Crystal record: Na2HfCl4Br2 (C2/m)

Na2HfCl4Br2 was derived from Cs2HfCl4Br2 (C2/m) by replacing Cs by Na.

Structure relaxed by HSE06 in the program VASP. Relaxed separately: r2SCAN (VASP) and the machine-learned potential PET-OMat-S.

Computing times, on virtual CPUs of a shared Intel Xeon server
Method | k-points | One run
HSE06 (VASP) | 3×3×3 | 5.5 min on 16 CPUs
r2SCAN (VASP) | 4×4×4 | 4 min on 1 CPU
rSCAN (VASP) | 4×4×4 | 4.2 min on 2 CPUs
r2SCAN0 (VASP) | 2×2×2 | 4.2 min on 2 CPUs
PET-OMat-S | n/a | under 1 s on 1 CPU
One run is the wall time to compute the 9-atom cell from scratch, at fixed geometry with those k-points, plus any analysis of its bands, orbitals and charges, which differs between methods. Semilocal runs correct the energies, forces and stresses of HSE06 (VASP) for a coarse k-mesh, and a single run's time leaves them out.

An atom moved by 1.1 Å as the cell relaxed, so its bonds may not be those that it was built with. The cell's proportions changed by 28% as it relaxed. A machine-learned potential finds that this structure, once disturbed, distorts and gains at least 55 meV per atom. The formation energy's elemental references include the Br2 molecule. The HSE06 k-mesh is coarse, which can put its gap about 0.05 eV off.

The crystal is monoclinic (C2/m). Its primitive cell in POSCAR format:
Na2HfCl4Br2
1.0
6.5804 -3.4636 0.9613
6.5804 3.4636 0.9613
0.7411 0 6.4234
Cl Br Na Hf
4 2 2 1
Direct
0.8182 0.3251 0.7437
0.1818 0.6749 0.2563
0.6749 0.1818 0.2563
0.3251 0.8182 0.7437
0.1691 0.1691 0.1369
0.8309 0.8309 0.8631
0.3876 0.3876 0.9037
0.6124 0.6124 0.0963
0 0 0

Property | Method and value
Band gap (eV) | HSE06 gives 5.11, r2SCAN gives 4.23
Formation energy (eV/atom) | HSE06 gives −1.842, r2SCAN gives −1.978, PET-OMat-S gives −1.866
Volume per atom (Å³) | HSE06 gives 31.98, r2SCAN gives 29.17, PET-OMat-S gives 33.38

In HSE06 the valence edge is mainly Br p and Cl p. Local-orbital LDA in the program SIESTA has no result, as it relaxes the crystal to another structure. TASK in the program GPAW has no result, as it didn't converge within the allowed steps.

At 0 K, PET-OMat-S finds it unstable, with imaginary vibration at the zone centre (down to 31i cm⁻¹).